Relaxed structures: Mn2As

In Mn2As, every Mn atom was replaced by Cr or Fe. Each began in the structure of Mn2As, and the atoms and the lattice relaxed within its symmetry.

Mn2As (P4/nmm), spin-polarized, relaxed in LDA (VASP):
{"group": "P4/nmm", "origin": 2, "cell": {"a": 3.501, "c": 5.958}, "sites": [["As", "2c", 0.25, 0.25, 0.2715], ["Mn", "2a", 0.25, 0.75, 0], ["Mn", "2c", 0.25, 0.25, 0.6596]]}

Cr2As (P4/nmm), spin-polarized, relaxed in LDA (VASP):
{"group": "P4/nmm", "origin": 2, "cell": {"a": 3.453, "c": 6.186}, "sites": [["As", "2c", 0.25, 0.25, 0.2874], ["Cr", "2a", 0.25, 0.75, 0], ["Cr", "2c", 0.25, 0.25, 0.6726]]}

Fe2As (P4/nmm), spin-polarized, relaxed in LDA (VASP):
{"group": "P4/nmm", "origin": 2, "cell": {"a": 3.517, "c": 5.726}, "sites": [["As", "2c", 0.25, 0.25, 0.2683], ["Fe", "2a", 0.25, 0.75, 0], ["Fe", "2c", 0.25, 0.25, 0.6702]]}
